Relaxed structures: NaBeAs

In NaBeAs, every Be atom was replaced by Mg or Cu. Each began in the structure of NaBeAs, and the atoms and the lattice relaxed within its symmetry.

NaBeAs (P63/mmc), relaxed in PBE (VASP):
{"group": "P6_3/mmc", "cell": {"a": 3.834, "c": 9.015}, "sites": [["As", "2c", "1/3", "2/3", 0.25], ["Be", "2d", "1/3", "2/3", 0.75], ["Na", "2a", 0, 0, 0]]}

NaBeAs (P63/mmc), relaxed in LDA (GPAW):
{"group": "P6_3/mmc", "cell": {"a": 3.773, "c": 8.654}, "sites": [["As", "2c", "1/3", "2/3", 0.25], ["Be", "2d", "1/3", "2/3", 0.75], ["Na", "2a", 0, 0, 0]]}

NaMgAs (P63/mmc), unstable to distortion according to a learned potential, relaxed in PBE (VASP):
{"group": "P6_3/mmc", "cell": {"a": 4.508, "c": 7.895}, "sites": [["As", "2c", "1/3", "2/3", 0.25], ["Mg", "2d", "1/3", "2/3", 0.75], ["Na", "2a", 0, 0, 0]]}

NaCuAs (P63/mmc), relaxed in PBE (VASP):
{"group": "P6_3/mmc", "cell": {"a": 4.056, "c": 8.937}, "sites": [["As", "2c", "1/3", "2/3", 0.25], ["Cu", "2d", "1/3", "2/3", 0.75], ["Na", "2a", 0, 0, 0]]}

NaCuAs (P63/mmc), relaxed in LDA (GPAW):
{"group": "P6_3/mmc", "cell": {"a": 3.96, "c": 8.432}, "sites": [["As", "2c", "1/3", "2/3", 0.25], ["Cu", "2d", "1/3", "2/3", 0.75], ["Na", "2a", 0, 0, 0]]}

NaCuAs (P63/mmc), relaxed in r2SCAN (GPAW):
{"group": "P6_3/mmc", "cell": {"a": 4.012, "c": 8.808}, "sites": [["As", "2c", "1/3", "2/3", 0.25], ["Cu", "2d", "1/3", "2/3", 0.75], ["Na", "2a", 0, 0, 0]]}
